Relaxed structures: ScIn2AlN4

In ScIn2AlN4, every In atom was replaced by Ga or Y. Each began in the structure of ScIn2AlN4, and the atoms and the lattice relaxed within its symmetry.

ScIn2AlN4 (R-3m), relaxed in OFR2 (VASP):
{"group": "R-3m", "cell": {"a": 3.171, "c": 30.957}, "sites": [["Al", "3b", 0, 0, 0.5], ["In", "6c", 0, 0, 0.2481], ["N", "6c", 0, 0, 0.1312], ["N", "6c", 0, 0, 0.374], ["Sc", "3a", 0, 0, 0]]}

ScIn2AlN4 (R-3m), relaxed in LDA (SIESTA):
{"group": "R-3m", "cell": {"a": 3.152, "c": 30.748}, "sites": [["Al", "3b", 0, 0, 0.5], ["In", "6c", 0, 0, 0.2483], ["N", "6c", 0, 0, 0.1313], ["N", "6c", 0, 0, 0.3734], ["Sc", "3a", 0, 0, 0]]}

ScGa2AlN4 (R-3m), relaxed in PBEsol (Quantum ESPRESSO):
{"group": "R-3m", "cell": {"a": 3.017, "c": 29.193}, "sites": [["Al", "3b", 0, 0, 0.5], ["Ga", "6c", 0, 0, 0.2481], ["N", "6c", 0, 0, 0.1277], ["N", "6c", 0, 0, 0.3778], ["Sc", "3a", 0, 0, 0]]}

ScGa2AlN4 (R-3m), relaxed in OFR2 (VASP):
{"group": "R-3m", "cell": {"a": 3.02, "c": 29.241}, "sites": [["Al", "3b", 0, 0, 0.5], ["Ga", "6c", 0, 0, 0.2479], ["N", "6c", 0, 0, 0.1278], ["N", "6c", 0, 0, 0.3781], ["Sc", "3a", 0, 0, 0]]}

ScY2AlN4 (R-3m), relaxed in r2SCAN (VASP):
{"group": "R-3m", "cell": {"a": 3.269, "c": 31.72}, "sites": [["Al", "3b", 0, 0, 0.5], ["N", "6c", 0, 0, 0.1317], ["N", "6c", 0, 0, 0.3741], ["Sc", "3a", 0, 0, 0], ["Y", "6c", 0, 0, 0.2469]]}

ScY2AlN4 (R-3m), relaxed in OFR2 (VASP):
{"group": "R-3m", "cell": {"a": 3.26, "c": 31.527}, "sites": [["Al", "3b", 0, 0, 0.5], ["N", "6c", 0, 0, 0.1315], ["N", "6c", 0, 0, 0.374], ["Sc", "3a", 0, 0, 0], ["Y", "6c", 0, 0, 0.2469]]}

ScGa2AlN4 (R-3m), held on the lattice of ScIn2AlN4, relaxed in r2SCAN (VASP):
{"group": "R-3m", "cell": {"a": 3.174, "c": 31.041}, "sites": [["Al", "3b", 0, 0, 0.5], ["Ga", "6c", 0, 0, 0.2481], ["N", "6c", 0, 0, 0.1278], ["N", "6c", 0, 0, 0.3777], ["Sc", "3a", 0, 0, 0]]}

ScGa2AlN4 (R-3m), held on the lattice of ScIn2AlN4, relaxed in PBEsol (Quantum ESPRESSO):
{"group": "R-3m", "cell": {"a": 3.163, "c": 30.857}, "sites": [["Al", "3b", 0, 0, 0.5], ["Ga", "6c", 0, 0, 0.2485], ["N", "6c", 0, 0, 0.1276], ["N", "6c", 0, 0, 0.3772], ["Sc", "3a", 0, 0, 0]]}

ScGa2AlN4 (R-3m), held on the lattice of ScIn2AlN4, relaxed in OFR2 (VASP):
{"group": "R-3m", "cell": {"a": 3.171, "c": 30.957}, "sites": [["Al", "3b", 0, 0, 0.5], ["Ga", "6c", 0, 0, 0.2484], ["N", "6c", 0, 0, 0.1276], ["N", "6c", 0, 0, 0.3774], ["Sc", "3a", 0, 0, 0]]}
